Cubic Y2SbTe from first principles

This crystal was built from Y2SbTe (R-3m) by rearranging the Sb and Te atoms into a pattern of space group Fd-3m.

We optimised the atoms and lattice with plane-wave r2SCAN in VASP, keeping the symmetry. For comparison we relaxed it with PBEsol (VASP) and the machine-learned potential MACE-MPA-0.

Computing times, on virtual CPUs of a shared AMD EPYC server
Method | k-points | One run
r2SCAN (VASP) | 5×5×5 | not given
r2SCAN (GPAW) | 5×5×5 | 55 min on 8 CPUs
PBEsol (VASP) | 5×5×5 | not given
OFR2 (VASP) | 5×5×5 | not given
MACE-MPA-0 | n/a | under 1 s on 1 CPU
One run is the wall time to compute the 16-atom cell from scratch, at fixed geometry with those k-points, plus any analysis of its bands, orbitals and charges, which differs between methods.

The density of states is a broadened average over interpolated bands, and can be 20% or more from the value at the Fermi level itself. The k-mesh alone can make changes of about 3% in the density of states, so its trend here is hardly resolved.

The crystal is cubic (Fd-3m). Its primitive cell in fractional coordinates:
a, b, c = 8.762, 8.762, 8.762 Å; α, β, γ = 120°, 60°, 120°
Y 0.7658 0.7509 0.7491
Y 0.7574 0.2426 0.2574
Y 0.2491 0.7509 0.2658
Y 0.2491 0.2342 0.7491
Y 0.7574 0.7593 0.2574
Y 0.7574 0.2426 0.7407
Y 0.2491 0.7509 0.7491
Y 0.2407 0.2426 0.2574
Sb 0.0033 0.9967 0.0033
Sb 0.0033 0.4967 0.5033
Sb 0.5033 0.9967 0.5033
Sb 0.0033 0.9967 0.5033
Te 0.5033 0.4967 0.0033
Te 0.0033 0.4967 0.0033
Te 0.5033 0.9967 0.0033
Te 0.5033 0.4967 0.5033

Formation energy (eV/atom): r2SCAN gives −1.524, PBEsol gives −1.329, MACE-MPA-0 gives −1.306
Volume per atom (Å³): r2SCAN gives 29.73, PBEsol gives 28.46, MACE-MPA-0 gives 29.80
Bulk modulus (GPa): MACE-MPA-0 gives 57
Density of states within 0.4 eV of E_F (states/eV per atom): r2SCAN gives 0.39, PBEsol gives 0.39

It has no band gap in r2SCAN, and the states at the Fermi level are mainly Y d.

At 0 K, MACE-MPA-0 finds no imaginary vibration at the zone centre.